Relaxed structures: Sc2IrCoGa4

Films of Sc2IrCoGa4 with (010) faces were cut to different thicknesses. Each has the bulk's composition, and bare surfaces. Indices refer to the conventional cell of the ordered crystal (Amm2). The in-plane lattice was held at the bulk's, and all atoms relaxed.

The (010) surface of Sc2IrCoGa4 (Amm2), 4.1 Å film, relaxed in r2SCAN:
16
Lattice="9.5323 0 0 0 6.6014 0 0 0 15.0318" pbc="T T F"
Ga 8.879 2.007 6.207
Ga 8.879 4.594 6.207
Ga 2.022 1.281 6.334
Ga 2.022 5.32 6.334
Ir 3.462 3.301 6.6
Co 7.599 0 6.724
Sc 6.294 3.301 6.799
Sc 4.682 0 6.925
Sc 9.448 0 8.107
Sc 1.528 3.301 8.233
Co 2.833 0 8.308
Ir 8.229 3.301 8.432
Ga 6.788 1.281 8.698
Ga 6.788 5.32 8.698
Ga 4.113 2.007 8.824
Ga 4.113 4.594 8.824

The (010) surface of Sc2IrCoGa4 (Amm2), 4.1 Å film, relaxed in PBEsol:
16
Lattice="9.4652 0 0 0 6.5646 0 0 0 15.0318" pbc="T T F"
Ga 8.821 1.984 6.202
Ga 8.821 4.581 6.202
Ga 2 1.282 6.319
Ga 2 5.282 6.319
Ir 3.459 3.282 6.622
Co 7.526 0 6.746
Sc 6.247 3.282 6.8
Sc 4.656 0 6.915
Sc 9.389 0 8.117
Sc 1.515 3.282 8.232
Co 2.793 0 8.286
Ir 8.191 3.282 8.41
Ga 6.733 1.282 8.713
Ga 6.733 5.282 8.713
Ga 4.089 1.984 8.83
Ga 4.089 4.581 8.83

The (010) surface of Sc2IrCoGa4 (Amm2), 6.1 Å film, relaxed in r2SCAN:
24
Lattice="9.5323 0 0 0 6.6014 0 0 0 17.0635" pbc="T T F"
Ga 8.871 1.926 6.426
Ga 8.871 4.675 6.426
Ga 2.057 1.281 6.493
Ir 3.5 3.301 6.541
Ga 2.057 5.32 6.493
Sc 4.82 0 6.608
Co 7.484 0 6.578
Sc 6.175 3.301 6.613
Co 2.612 0 8.532
Sc 9.465 0 8.532
Ga 6.772 1.273 8.532
Ga 4.167 1.906 8.532
Sc 1.549 3.301 8.532
Ir 8.343 3.301 8.532
Ga 4.167 4.696 8.532
Ga 6.772 5.328 8.532
Sc 4.82 0 10.455
Co 7.484 0 10.485
Ir 3.5 3.301 10.522
Sc 6.175 3.301 10.45
Ga 2.057 1.281 10.57
Ga 8.871 1.926 10.637
Ga 8.871 4.675 10.637
Ga 2.057 5.32 10.57

The (010) surface of Sc2IrCoGa4 (Amm2), 6.1 Å film, relaxed in PBEsol:
24
Lattice="9.4652 0 0 0 6.5646 0 0 0 17.0635" pbc="T T F"
Ga 8.821 1.91 6.427
Ga 8.821 4.655 6.427
Ga 2.024 1.278 6.502
Ir 3.479 3.282 6.548
Ga 2.024 5.287 6.502
Sc 4.786 0 6.608
Co 7.412 0 6.592
Sc 6.141 3.282 6.629
Co 2.605 0 8.532
Sc 9.385 0 8.532
Ga 6.715 1.272 8.532
Ga 4.153 1.892 8.532
Sc 1.559 3.282 8.532
Ir 8.287 3.282 8.532
Ga 4.153 4.673 8.532
Ga 6.715 5.293 8.532
Sc 6.141 3.282 10.434
Sc 4.786 0 10.455
Co 7.412 0 10.472
Ir 3.479 3.282 10.516
Ga 2.024 1.278 10.562
Ga 8.821 1.91 10.636
Ga 8.821 4.655 10.636
Ga 2.024 5.287 10.562

The (010) surface of Sc2IrCoGa4 (Amm2), 8.1 Å film, relaxed in r2SCAN:
32
Lattice="9.5323 0 0 0 6.6014 0 0 0 19.0953" pbc="T T F"
Ga 8.804 1.959 6.421
Ga 8.804 4.642 6.421
Co 7.486 0 6.544
Ga 2.082 1.265 6.515
Ir 3.469 3.301 6.483
Ga 2.082 5.337 6.515
Sc 4.85 0 6.565
Sc 6.143 3.301 6.594
Sc 9.51 0 8.489
Ga 6.785 1.267 8.514
Ga 4.192 1.916 8.489
Sc 1.519 3.301 8.498
Ga 4.192 4.685 8.489
Ga 6.785 5.334 8.514
Co 2.656 0 8.577
Ir 8.32 3.301 8.61
Co 7.422 0 10.518
Ir 3.553 3.301 10.485
Sc 4.743 0 10.606
Ga 2.019 1.267 10.581
Ga 8.958 1.916 10.606
Sc 6.285 3.301 10.597
Ga 8.958 4.685 10.606
Ga 2.019 5.334 10.581
Sc 0.083 0 12.53
Sc 1.377 3.301 12.502
Co 2.72 0 12.551
Ga 6.848 1.265 12.58
Ir 8.235 3.301 12.612
Ga 6.848 5.337 12.58
Ga 4.038 1.959 12.674
Ga 4.038 4.642 12.674

The (010) surface of Sc2IrCoGa4 (Amm2), 8.1 Å film, relaxed in PBEsol:
32
Lattice="9.4652 0 0 0 6.5646 0 0 0 19.0953" pbc="T T F"
Ga 8.769 1.938 6.41
Ga 8.769 4.626 6.41
Ga 2.033 1.271 6.507
Ir 3.446 3.282 6.514
Ga 2.033 5.293 6.507
Sc 4.81 0 6.611
Co 7.427 0 6.592
Sc 6.115 3.282 6.657
Co 2.639 0 8.537
Sc 9.428 0 8.465
Ga 4.172 1.903 8.519
Sc 1.525 3.282 8.484
Ga 4.172 4.661 8.519
Ga 6.729 1.26 8.563
Ir 8.265 3.282 8.58
Ga 6.729 5.304 8.563
Ga 1.996 1.26 10.533
Ir 3.533 3.282 10.516
Ga 1.996 5.304 10.533
Sc 4.696 0 10.631
Co 7.372 0 10.558
Ga 8.905 1.903 10.576
Sc 6.257 3.282 10.612
Ga 8.905 4.661 10.576
Sc 1.382 3.282 12.438
Sc 0.078 0 12.484
Co 2.695 0 12.503
Ga 6.765 1.271 12.588
Ir 8.178 3.282 12.582
Ga 6.765 5.293 12.588
Ga 4.036 1.938 12.685
Ga 4.036 4.626 12.685

The (010) surface of Sc2IrCoGa4 (Amm2), 10.2 Å film, relaxed in r2SCAN:
40
Lattice="9.5323 0 0 0 6.6014 0 0 0 21.1271" pbc="T T F"
Ga 8.829 1.966 6.4
Ga 8.829 4.636 6.4
Ga 2.066 1.276 6.484
Ir 3.484 3.301 6.501
Ga 2.066 5.325 6.484
Sc 4.82 0 6.616
Co 7.496 0 6.571
Sc 6.158 3.301 6.62
Sc 9.502 0 8.434
Co 2.652 0 8.525
Ga 6.781 1.262 8.542
Ga 4.166 1.928 8.527
Sc 1.508 3.301 8.49
Ga 4.166 4.674 8.527
Ga 6.781 5.34 8.542
Ir 8.3 3.301 8.587
Sc 4.79 0 10.564
Co 7.427 0 10.564
Ga 2.016 1.255 10.564
Ga 8.982 1.877 10.564
Ir 3.518 3.301 10.564
Sc 6.257 3.301 10.564
Ga 8.982 4.724 10.564
Ga 2.016 5.346 10.564
Ir 8.3 3.301 12.54
Co 2.652 0 12.602
Ga 6.781 1.262 12.585
Ga 4.166 1.928 12.6
Sc 1.508 3.301 12.638
Ga 4.166 4.674 12.6
Ga 6.781 5.34 12.585
Sc 9.502 0 12.693
Sc 4.82 0 14.511
Sc 6.158 3.301 14.507
Co 7.496 0 14.556
Ga 2.066 1.276 14.643
Ir 3.484 3.301 14.626
Ga 2.066 5.325 14.643
Ga 8.829 1.966 14.727
Ga 8.829 4.636 14.727

The (010) surface of Sc2IrCoGa4 (Amm2), 10.2 Å film, relaxed in PBEsol:
40
Lattice="9.4652 0 0 0 6.5646 0 0 0 21.1271" pbc="T T F"
Ga 8.785 1.944 6.402
Ga 8.785 4.621 6.402
Ga 2.032 1.273 6.497
Ir 3.464 3.282 6.517
Ga 2.032 5.291 6.497
Sc 4.793 0 6.626
Co 7.425 0 6.595
Sc 6.122 3.282 6.645
Sc 9.422 0 8.446
Co 2.635 0 8.531
Ga 4.149 1.913 8.535
Sc 1.51 3.282 8.5
Ga 4.149 4.652 8.535
Ga 6.723 1.259 8.56
Ir 8.249 3.282 8.575
Ga 6.723 5.306 8.56
Sc 4.743 0 10.564
Co 7.369 0 10.564
Ga 1.99 1.251 10.564
Ga 8.92 1.87 10.564
Ir 3.499 3.282 10.564
Sc 6.22 3.282 10.564
Ga 8.92 4.695 10.564
Ga 1.99 5.313 10.564
Co 2.635 0 12.596
Ga 6.723 1.259 12.567
Ga 4.149 1.913 12.592
Sc 1.51 3.282 12.627
Ir 8.249 3.282 12.552
Ga 4.149 4.652 12.592
Ga 6.723 5.306 12.567
Sc 9.422 0 12.681
Sc 4.793 0 14.502
Co 7.425 0 14.532
Sc 6.122 3.282 14.482
Ga 2.032 1.273 14.63
Ir 3.464 3.282 14.61
Ga 2.032 5.291 14.63
Ga 8.785 1.944 14.725
Ga 8.785 4.621 14.725
